Relaxed structures: AlN

The crystal structure of AlN at 3 GPa was changed from wurtzite to rocksalt, zinc blende or WC type. The composition was held, and the atoms and the lattice relaxed at 3 GPa within each structure's symmetry.

AlN (Fm-3m), at 3 GPa, relaxed in PBE:
{"group": "Fm-3m", "cell": {"a": 4.055}, "sites": [["Al", "4b", 0, 0, 0.5], ["N", "4a", 0, 0, 0]]}

AlN (P-6m2), at 3 GPa, relaxed in PBE:
{"group": "P-6m2", "cell": {"a": 2.824, "c": 2.573}, "sites": [["Al", "1a", 0, 0, 0], ["N", "1d", "1/3", "2/3", 0.5]]}
